Relaxed structures: Ag3PS4

In Ag3PS4, one P atom in 4 was replaced by C, Sb or Au. All runs used one cell of 32 atoms, in which the atoms and the lattice relaxed.

Ag3PS4 (Pmn21), relaxed in r2SCAN+SOC:
{"group": "Pmn2_1", "cell": {"a": 7.633, "b": 6.909, "c": 6.508}, "sites": [["Ag", "2a", 0, 0.8518, 0.0053], ["Ag", "4b", 0.2231, 0.7005, 0.4497], ["P", "2a", 0, 0.1946, 0.4733], ["S", "2a", 0, 0.1914, 0.1587], ["S", "2a", 0, 0.9238, 0.606], ["S", "4b", 0.2203, 0.3433, 0.5715]]}

Ag3PS4 (Pmn21), relaxed in HSE12:
{"group": "Pmn2_1", "cell": {"a": 7.75, "b": 6.881, "c": 6.592}, "sites": [["Ag", "2a", 0, 0.8607, 0.9836], ["Ag", "4b", 0.2375, 0.6891, 0.457], ["P", "2a", 0, 0.1875, 0.4765], ["S", "2a", 0, 0.1904, 0.1671], ["S", "2a", 0, 0.9115, 0.5924], ["S", "4b", 0.2174, 0.3302, 0.576]]}

C substituting for P in Ag3PS4 (Pmn21), 1 in 4, relaxed in r2SCAN:
32
Lattice="0 6.8031 6.4477 0 -6.8851 6.5339 7.4992 0.041 -6.4908" pbc="T T T"
Ag 5.921 -1.991 -2.929
S 3.798 0.563 -0.573
S 5.327 -2.457 -0.479
P 3.73 -1.343 0.201
Ag 5.659 2.158 0.198
Ag 5.513 -4.883 0.527
Ag 1.987 1.961 0.484
S 3.721 5.447 2.21
S 3.778 -1.397 2.253
S 0 -0.363 2.645
S 5.788 2.352 2.706
S 5.981 -4.636 2.937
S 1.518 2.208 2.894
Ag 3.685 0.942 3.339
Ag 3.814 -5.903 3.382
C 0 1.304 3.433
Ag 1.519 4.666 3.438
Ag 5.98 -2.178 3.481
Ag 1.578 -2.032 3.562
S 0 1.165 5.269
S 0 -5.425 5.406
S 3.701 0.522 5.918
S 2.173 -2.498 6.012
S 5.508 -2.27 6.017
S 1.991 4.574 5.973
Ag 0 -1.187 6.182
Ag 0 6.092 6.612
P 3.769 -1.384 6.692
Ag 1.84 2.117 6.688
S 0 -0.527 8.914
S 1.712 2.311 9.197
P 0 1.321 9.814

C substituting for P in Ag3PS4 (Pmn21), 1 in 4, relaxed in PBEsol:
32
Lattice="0 6.7087 6.3606 0 -6.7808 6.4365 7.3866 0.036 -6.3986" pbc="T T T"
Ag 5.832 -2.002 -2.883
S 3.765 0.609 -0.577
S 5.26 -2.451 -0.472
P 3.675 -1.303 0.198
Ag 5.6 2.18 0.186
Ag 5.426 -4.829 0.523
Ag 1.96 1.916 0.485
S 3.67 5.366 2.224
S 3.717 -1.379 2.262
S 0 -0.391 2.612
S 5.663 2.317 2.652
S 5.873 -4.57 2.897
S 1.513 2.174 2.859
Ag 3.753 -5.83 3.338
Ag 3.634 0.915 3.3
Ag 5.884 -2.145 3.42
C 0 1.272 3.399
Ag 1.503 4.6 3.382
Ag 1.555 -2.038 3.516
S 0 1.119 5.23
S 0 -5.296 5.354
S 3.622 0.573 5.822
S 2.126 -2.487 5.926
S 5.467 -2.208 5.911
S 1.92 4.537 5.873
Ag 0 -1.214 6.057
Ag 0 6.063 6.532
P 3.712 -1.339 6.597
Ag 1.787 2.144 6.584
S 0 -0.553 8.741
S 1.724 2.281 9.051
P 0 1.291 9.665

C substituting for P in Ag3PS4 (Pmn21), 1 in 4, relaxed in r2SCAN+SOC:
32
Lattice="0 6.8008 6.4447 0 -6.8845 6.5327 7.498 0.0418 -6.4887" pbc="T T T"
Ag 5.922 -1.991 -2.928
S 3.796 0.564 -0.573
S 5.327 -2.455 -0.478
P 3.73 -1.342 0.201
Ag 5.657 2.157 0.197
Ag 5.512 -4.88 0.527
Ag 1.986 1.962 0.483
S 3.721 5.446 2.209
S 3.777 -1.397 2.253
S 0 -0.364 2.643
S 5.786 2.351 2.705
S 5.979 -4.635 2.937
S 1.519 2.207 2.893
Ag 3.684 0.942 3.338
Ag 3.814 -5.901 3.382
C 0 1.303 3.432
Ag 1.519 4.664 3.436
Ag 5.979 -2.178 3.48
Ag 1.576 -2.033 3.561
S 0 1.165 5.268
S 0 -5.427 5.406
S 3.702 0.522 5.916
S 2.171 -2.497 6.01
S 5.507 -2.272 6.014
S 1.991 4.571 5.97
Ag 0 -1.186 6.179
Ag 0 6.087 6.608
P 3.768 -1.384 6.69
Ag 1.841 2.116 6.686
S 0 -0.53 8.91
S 1.712 2.309 9.194
P 0 1.318 9.811

Sb substituting for P in Ag3PS4 (Pmn21), 1 in 4, relaxed in r2SCAN:
32
Lattice="0 6.9335 6.622 0 -6.9135 6.6011 7.7503 -0.01 -6.6115" pbc="T T T"
S 3.889 0.595 -0.68
S 5.599 -2.278 -0.493
P 3.879 -1.298 0.138
Ag 5.642 -4.765 0.202
Ag 5.593 2.145 0.387
S 3.823 -1.286 2.185
S 3.928 5.637 2.196
S 0 -0.863 2.536
S 5.817 -4.476 2.707
S 1.934 2.448 2.717
S 6.06 2.294 2.859
Ag 3.821 -5.959 3.361
Ag 3.929 0.964 3.371
Sb 0 1.306 3.47
Ag 1.845 -2.177 3.639
Ag 5.846 -2.047 3.596
Ag 5.906 4.746 3.649
Ag 1.905 4.877 3.606
S 0 -5.626 5.559
S 0 1.384 5.82
S 3.861 0.605 5.931
S 2.151 -2.268 6.118
S 5.531 -2.334 6.079
S 2.22 4.589 6.089
Ag 0 5.857 6.578
P 3.872 -1.288 6.75
Ag 2.108 -4.755 6.813
Ag 0 -0.972 6.776
Ag 2.157 2.155 6.999
S 0 -0.609 9.35
S 1.69 2.304 9.471
P 0 1.304 10.123

Sb substituting for P in Ag3PS4 (Pmn21), 1 in 4, relaxed in PBEsol:
32
Lattice="0 6.822 6.5291 0 -6.811 6.5176 7.653 -0.0055 -6.5234" pbc="T T T"
S 3.842 0.655 -0.665
S 5.558 -2.234 -0.509
P 3.83 -1.253 0.138
Ag 5.602 -4.658 0.195
Ag 5.553 2.151 0.371
S 3.774 -1.268 2.196
S 3.879 5.549 2.201
S 0 -0.927 2.483
S 5.708 -4.412 2.657
S 1.945 2.404 2.662
S 5.948 2.244 2.808
Ag 3.784 -5.881 3.355
Ag 3.869 0.935 3.361
Sb 0 1.255 3.42
Ag 5.76 -2.048 3.538
Ag 1.893 4.769 3.544
Ag 1.834 -2.173 3.573
Ag 5.819 4.643 3.579
S 0 -5.547 5.523
S 0 1.351 5.784
S 3.811 0.661 5.859
S 5.492 -2.294 5.984
S 2.095 -2.229 6.015
S 2.161 4.523 5.989
Ag 0 5.771 6.499
Ag 2.051 -4.652 6.718
P 3.823 -1.248 6.661
Ag 0 -0.962 6.701
Ag 2.1 2.156 6.894
S 0 -0.671 9.217
S 1.705 2.25 9.331
P 0 1.254 9.981

Sb substituting for P in Ag3PS4 (Pmn21), 1 in 4, relaxed in r2SCAN+SOC:
32
Lattice="0 6.9323 6.6184 0 -6.9131 6.5984 7.7482 -0.0096 -6.6084" pbc="T T T"
S 3.887 0.595 -0.681
S 5.599 -2.279 -0.493
P 3.878 -1.298 0.138
Ag 5.64 -4.763 0.203
Ag 5.59 2.144 0.387
S 3.823 -1.286 2.186
S 3.926 5.636 2.196
S 0 -0.862 2.533
S 5.814 -4.475 2.707
S 1.934 2.448 2.717
S 6.058 2.295 2.858
Ag 3.82 -5.958 3.358
Ag 3.928 0.965 3.368
Sb 0 1.306 3.469
Ag 1.843 -2.176 3.637
Ag 5.847 -2.046 3.595
Ag 5.905 4.746 3.647
Ag 1.901 4.876 3.605
S 0 -5.627 5.558
S 0 1.383 5.819
S 3.861 0.604 5.928
S 2.15 -2.269 6.115
S 5.528 -2.336 6.076
S 2.22 4.587 6.086
Ag 0 5.854 6.572
P 3.87 -1.289 6.747
Ag 2.108 -4.754 6.811
Ag 0 -0.973 6.771
Ag 2.158 2.154 6.995
S 0 -0.609 9.345
S 1.69 2.304 9.466
P 0 1.303 10.118

Sb substituting for P in Ag3PS4 (Pmn21), 1 in 4, relaxed in HSE12:
32
Lattice="0 6.9487 6.6467 0 -6.9336 6.6308 7.8546 -0.0076 -6.6387" pbc="T T T"
S 3.946 0.62 -0.633
S 5.64 -2.246 -0.5
P 3.931 -1.281 0.136
Ag 5.762 -4.752 0.181
Ag 5.732 2.202 0.34
S 3.878 -1.281 2.176
S 3.977 5.66 2.184
S 0 -0.889 2.621
S 5.931 -4.542 2.719
S 1.924 2.399 2.727
S 6.167 2.244 2.855
Ag 3.876 -5.981 3.423
Ag 3.979 0.96 3.431
Sb 0 1.286 3.478
Ag 1.921 -2.234 3.622
Ag 5.887 -2.09 3.579
Ag 5.934 4.707 3.63
Ag 1.968 4.851 3.587
S 0 -5.633 5.557
S 0 1.356 5.806
S 3.909 0.628 6.006
S 5.586 -2.282 6.1
S 2.215 -2.238 6.139
S 2.269 4.659 6.108
Ag 0 5.927 6.687
Ag 2.093 -4.745 6.82
P 3.924 -1.273 6.774
Ag 0 -0.976 6.854
Ag 2.123 2.21 6.978
S 0 -0.641 9.437
S 1.688 2.252 9.493
P 0 1.28 10.154

Au substituting for P in Ag3PS4 (Pmn21), 1 in 4, relaxed in r2SCAN:
32
Lattice="0 6.6646 6.5609 0 -6.6205 6.5151 7.866 -0.022 -6.538" pbc="T T T"
Ag 6.293 -1.756 -2.833
S 3.905 0.701 -0.566
S 5.845 -2.029 -0.419
P 3.99 -1.221 0.145
Ag 5.941 -4.529 0.322
Ag 5.838 1.9 0.508
S 0 -0.938 2.033
S 3.87 -1.364 2.199
S 3.996 5.279 2.222
S 5.917 -4.529 2.784
S 1.949 2.114 2.807
S 1.693 -4.343 2.934
S 6.173 2.3 2.957
Ag 3.797 -5.723 3.338
Ag 6.03 -2.095 3.403
Ag 4.069 0.919 3.36
Ag 1.836 4.548 3.426
Au 0 0.858 3.516
Ag 1.573 -1.734 3.705
S 0 -5.598 5.551
S 0 2.035 5.57
S 5.343 -2.362 5.872
S 2.523 4.281 5.895
S 3.961 0.723 5.972
S 2.021 -2.006 6.119
Ag 0 5.058 6.065
Ag 0 -0.293 6.542
P 3.876 -1.199 6.683
Ag 1.925 -4.507 6.86
Ag 2.028 1.922 7.046
S 0 -0.567 9.15
P 0 1.283 10.079

Au substituting for P in Ag3PS4 (Pmn21), 1 in 4, relaxed in PBEsol:
32
Lattice="0 6.5725 6.4426 0 -6.5648 6.434 7.7218 -0.0039 -6.4383" pbc="T T T"
Ag 6.166 -1.765 -2.804
S 3.812 0.728 -0.564
S 5.752 -2.015 -0.418
P 3.897 -1.195 0.165
Ag 5.835 -4.435 0.325
Ag 5.735 1.861 0.489
S 0 -1.011 1.966
S 3.814 -1.353 2.231
S 3.908 5.216 2.236
S 5.818 -4.463 2.75
S 1.904 2.106 2.755
S 1.71 -4.292 2.89
S 6.012 2.276 2.894
Ag 3.754 -5.663 3.318
Ag 3.968 0.906 3.322
Ag 5.96 -2.071 3.4
Au 0 0.767 3.449
Ag 1.762 4.498 3.405
Ag 1.556 -1.761 3.634
S 0 -5.523 5.515
S 0 1.98 5.472
S 5.298 -2.381 5.81
S 2.424 4.188 5.814
S 3.91 0.732 5.874
Ag 0 5.061 5.899
S 1.97 -2.012 6.02
Ag 0 -0.338 6.389
P 3.825 -1.191 6.604
Ag 1.887 -4.431 6.763
Ag 1.986 1.865 6.928
S 0 -0.599 8.963
P 0 1.249 9.91

Au substituting for P in Ag3PS4 (Pmn21), 1 in 4, relaxed in r2SCAN+SOC:
32
Lattice="0 6.665 6.562 0 -6.6221 6.5175 7.8566 -0.0214 -6.5397" pbc="T T T"
Ag 6.286 -1.756 -2.829
S 3.9 0.7 -0.572
S 5.836 -2.033 -0.419
P 3.982 -1.221 0.144
Ag 5.927 -4.529 0.32
Ag 5.828 1.899 0.51
S 0 -0.935 2.038
S 3.864 -1.36 2.198
S 3.992 5.283 2.22
S 5.92 -4.53 2.782
S 1.937 2.113 2.804
S 1.693 -4.342 2.934
S 6.164 2.302 2.956
Ag 3.798 -5.722 3.335
Ag 6.02 -2.096 3.407
Ag 4.059 0.921 3.357
Ag 1.836 4.547 3.429
Au 0 0.857 3.519
Ag 1.57 -1.735 3.71
S 0 -5.595 5.553
S 0 2.022 5.573
S 5.344 -2.362 5.876
S 2.513 4.281 5.898
S 3.956 0.721 5.968
S 2.02 -2.011 6.121
Ag 0 5.07 6.068
Ag 0 -0.301 6.548
P 3.874 -1.2 6.684
Ag 1.93 -4.508 6.86
Ag 2.029 1.921 7.05
S 0 -0.568 9.154
P 0 1.284 10.081

Au substituting for P in Ag3PS4 (Pmn21), 1 in 4, relaxed in HSE12:
32
Lattice="0 6.8259 6.6705 0 -6.6865 6.5282 7.8458 -0.0697 -6.5993" pbc="T T T"
Ag 6.175 -1.942 -2.894
S 3.869 0.668 -0.592
S 5.766 -2.071 -0.437
P 3.948 -1.244 0.126
Ag 5.884 -4.593 0.282
Ag 5.759 1.967 0.457
S 3.853 -1.325 2.173
S 0 -0.928 2.192
S 3.993 5.431 2.244
S 5.987 -4.592 2.776
S 1.859 2.164 2.847
S 6.166 2.317 2.927
Ag 3.816 -5.798 3.322
Ag 5.934 -2.142 3.423
Ag 4.03 0.959 3.394
Ag 1.912 4.614 3.495
Au 0 0.878 3.579
Ag 1.671 -1.872 3.706
S 0 -5.543 5.508
S 0 1.996 5.611
S 5.421 -2.291 5.956
S 3.977 0.737 6.008
S 2.425 4.465 6.027
S 2.079 -2.002 6.162
Ag 0 5.465 6.33
P 3.898 -1.174 6.725
Ag 0 -0.279 6.716
Ag 1.962 -4.523 6.881
Ag 2.087 2.037 7.057
S 0 -0.508 9.309
S 1.68 2.387 9.526
P 0 1.369 10.141
